Relaxed structures: CdSn4Se5

One point defect at a time was put into CdSn4Se5: Cd-on-Se antisite (next to 2 Cd and 4 Sn); Se vacancy (next to 1 Cd and 5 Sn). The perfect cell has 30 atoms. Its lattice was held, and the atoms relaxed.

CdSn4Se5 (I4), relaxed in PBEsol:
{"group": "I4", "cell": {"a": 9.307, "c": 5.916}, "sites": [["Cd", "2a", 0, 0, 0.0261], ["Se", "2a", 0, 0, 0.5266], ["Se", "8c", 0.0972, 0.289, 0.0267], ["Sn", "8c", 0.1022, 0.2977, 0.5266]]}

CdSn4Se5 (I4), relaxed in r2SCAN:
{"group": "I4", "cell": {"a": 9.426, "c": 6.08}, "sites": [["Cd", "2a", 0, 0, 0.0274], ["Se", "2a", 0, 0, 0.5265], ["Se", "8c", 0.0994, 0.2843, 0.0271], ["Sn", "8c", 0.1068, 0.295, 0.5259]]}

A neutral Cd-on-Se antisite (next to 2 Cd and 4 Sn) in CdSn4Se5 (I4), 30-atom cell, relaxed in PBEsol:
{"group": "I4/m", "cell": {"a": 9.307, "c": 17.749}, "sites": [["Cd", "2a", 0, 0, 0], ["Cd", "2b", 0, 0, 0.5], ["Cd", "4e", 0, 0, 0.3285], ["Se", "4e", 0, 0, 0.1671], ["Se", "8h", 0.0875, 0.2938, 0], ["Se", "16i", 0.0994, 0.2921, 0.3337], ["Sn", "8h", 0.1064, 0.2933, 0.5], ["Sn", "16i", 0.0978, 0.3004, 0.1668]]}

A neutral Cd-on-Se antisite (next to 2 Cd and 4 Sn) in CdSn4Se5 (I4), 30-atom cell, relaxed in r2SCAN:
{"group": "I4/m", "cell": {"a": 9.426, "c": 18.24}, "sites": [["Cd", "2a", 0, 0, 0], ["Cd", "2b", 0, 0, 0.5], ["Cd", "4e", 0, 0, 0.3241], ["Se", "4e", 0, 0, 0.1663], ["Se", "8h", 0.0887, 0.2899, 0], ["Se", "16i", 0.1009, 0.2878, 0.3338], ["Sn", "8h", 0.1128, 0.291, 0.5], ["Sn", "16i", 0.1014, 0.2992, 0.1667]]}

A neutral Se vacancy (next to 1 Cd and 5 Sn) in CdSn4Se5 (I4), 30-atom cell, relaxed in PBEsol:
29
Lattice="0 9.3072 0 9.3072 0 0 -4.6536 4.6536 -8.8744" pbc="T T T"
Sn 1.854 3.729 -6.099
Sn -1.918 5.578 -6.054
Se 0.873 6.593 -6.06
Sn 3.685 7.377 -6.074
Se -2.743 8.354 -6.071
Sn 5.574 11.179 -6.08
Se -0.96 11.991 -6.072
Se 4.62 4.613 -6.035
Cd -0.046 9.293 -5.996
Se 2.643 10.193 -6.015
Cd 4.608 4.639 -3.207
Se 7.294 5.539 -3.175
Se -0.034 9.267 -3.166
Se 5.527 1.942 -3.125
Sn -0.969 2.723 -3.115
Se 1.915 3.7 -3.113
Sn 0.921 6.526 -3.109
Se 3.695 7.332 -3.112
Sn 6.508 8.382 -3.092
Sn 2.732 10.231 -3.133
Cd 1.554 0.535 -0.157
Sn 5.5 1.84 -0.157
Se 8.128 2.725 -0.155
Sn 1.859 3.76 -0.157
Se 4.483 4.761 -0.15
Sn 7.421 5.528 -0.156
Se 0.816 6.358 -0.156
Sn 3.759 7.481 -0.157
Se 6.431 8.424 -0.156
